Relaxed structures: Cu2CdSiSe2Te2

In Cu2CdSiSe2Te2, a fraction x of the Cu atoms was replaced by Ag. Every composition used one cell of 8 atoms with 2 of these sites, and the atoms and the lattice relaxed.

Cu2CdSiSe2Te2 (C2), relaxed in LDA (VASP):
{"group": "C2", "cell": {"a": 12.544, "b": 5.845, "c": 5.828, "beta": 116.44}, "sites": [["Cd", "2a", 0, 0.4898, 0], ["Cu", "4c", 0.25, 0.9972, 0.2765], ["Se", "4c", 0.1317, 0.236, 0.4005], ["Si", "2b", 0, 0.0283, 0.5], ["Te", "4c", 0.1386, 0.7779, 0.8652]]}

Cu2CdSiSe2Te2 (C2), relaxed in PBEsol0 (our DFT code):
{"group": "C2", "cell": {"a": 12.627, "b": 5.887, "c": 5.869, "beta": 116.42}, "sites": [["Cd", "2a", 0, 0.4901, 0], ["Cu", "4c", 0.2499, 0.9978, 0.2769], ["Se", "4c", 0.1276, 0.2336, 0.3999], ["Si", "2b", 0, 0.0262, 0.5], ["Te", "4c", 0.136, 0.7806, 0.8606]]}

CuAgCdSiSe2Te2 (P1), relaxed in HSE06 (our DFT code):
8
Lattice="6.5881 -3.0551 0.0787 6.5606 2.9971 0.0663 -2.7094 0.0013 5.3886" pbc="T T T"
Cd 6.571 -0.057 0.077
Te 4.488 1.761 0.778
Ag 2.526 -0.05 1.535
Se 7.049 -1.571 2.276
Si 5.234 -2.898 2.774
Se 3.345 -1.74 3.403
Cu 7.905 -0.063 4.008
Te 6.007 1.607 4.594

CuAgCdSiSe2Te2 (P1), relaxed in LDA (VASP):
8
Lattice="6.41 -3.0029 0.0448 6.3844 2.9482 0.0322 -2.6633 0.0002 5.2988" pbc="T T T"
Cd 6.39 -0.047 0.049
Te 4.325 1.716 0.706
Ag 2.457 -0.065 1.492
Se 6.918 -1.524 2.194
Si 5.079 -2.833 2.695
Se 3.172 -1.687 3.33
Cu 7.673 -0.07 3.887
Te 5.855 1.555 4.506

CuAgCdSiSe2Te2 (P1), relaxed in PBEsol0 (our DFT code):
8
Lattice="6.4879 -3.0168 0.0715 6.4611 2.96 0.0584 -2.6737 0.0004 5.3199" pbc="T T T"
Cd 6.47 -0.056 0.071
Te 4.409 1.734 0.752
Ag 2.489 -0.053 1.519
Se 6.958 -1.545 2.233
Si 5.152 -2.86 2.732
Se 3.273 -1.71 3.36
Cu 7.781 -0.065 3.94
Te 5.919 1.581 4.538

Ag2CdSiSe2Te2 (C2), relaxed in LDA (VASP):
{"group": "C2", "cell": {"a": 13.28, "b": 5.992, "c": 5.967, "beta": 115.41}, "sites": [["Ag", "4c", 0.2496, 0.9887, 0.28], ["Cd", "2a", 0, 0.5036, 0], ["Se", "4c", 0.1152, 0.2343, 0.3803], ["Si", "2b", 0, 0.0296, 0.5], ["Te", "4c", 0.1286, 0.7805, 0.8473]]}

Ag2CdSiSe2Te2 (C2), relaxed in PBEsol0 (our DFT code):
{"group": "C2", "cell": {"a": 13.507, "b": 6.007, "c": 5.978, "beta": 115.05}, "sites": [["Ag", "4c", 0.2497, 0.9923, 0.2802], ["Cd", "2a", 0, 0.4997, 0], ["Se", "4c", 0.1119, 0.2321, 0.3822], ["Si", "2b", 0, 0.0266, 0.5], ["Te", "4c", 0.1251, 0.7825, 0.8445]]}
